Relaxed structures: C

Films of C with (110) faces were cut to different thicknesses. Hydrogen caps every broken bond. The in-plane lattice was held at the bulk's, and all atoms relaxed.

The (110) surface of C (Fd-3m), 3.8 Å film, hydrogen-capped, relaxed in PBE:
10
Lattice="2.5255 0 0 0 3.5716 0 0 0 17.352" pbc="T T F"
H 1.263 1.205 6.517
H 0 3.26 6.517
C 1.263 1.804 7.439
C 0 2.66 7.439
C 0 0.006 8.676
C 1.263 0.887 8.676
C 1.263 1.804 9.913
C 0 2.66 9.913
H 1.263 1.205 10.835
H 0 3.26 10.835

The (110) surface of C (Fd-3m), 6.3 Å film, hydrogen-capped, relaxed in PBE:
14
Lattice="2.5255 0 0 0 3.5716 0 0 0 19.875" pbc="T T F"
H 1.263 1.205 6.516
H 0 3.259 6.516
C 1.263 1.805 7.438
C 0 2.659 7.438
C 0 0.003 8.672
C 1.263 0.89 8.672
C 1.263 1.785 9.937
C 0 2.68 9.937
C 0 0.003 11.203
C 1.263 0.89 11.203
C 1.263 1.805 12.437
C 0 2.659 12.437
H 1.263 1.205 13.359
H 0 3.259 13.359

The (110) surface of C (Fd-3m), 11.4 Å film, hydrogen-capped, relaxed in PBE:
22
Lattice="2.5255 0 0 0 3.5716 0 0 0 24.921" pbc="T T F"
H 1.263 1.205 6.514
H 0 3.259 6.514
C 1.263 1.805 7.435
C 0 2.659 7.435
C 0 0.003 8.67
C 1.263 0.89 8.67
C 1.263 1.785 9.935
C 0 2.679 9.935
C 0 0 11.198
C 1.263 0.893 11.198
C 1.263 1.786 12.461
C 0 2.679 12.461
C 0 0 13.723
C 1.263 0.893 13.723
C 1.263 1.785 14.986
C 0 2.679 14.986
C 0 0.003 16.251
C 1.263 0.89 16.251
C 1.263 1.805 17.486
C 0 2.659 17.486
H 1.263 1.205 18.407
H 0 3.259 18.407
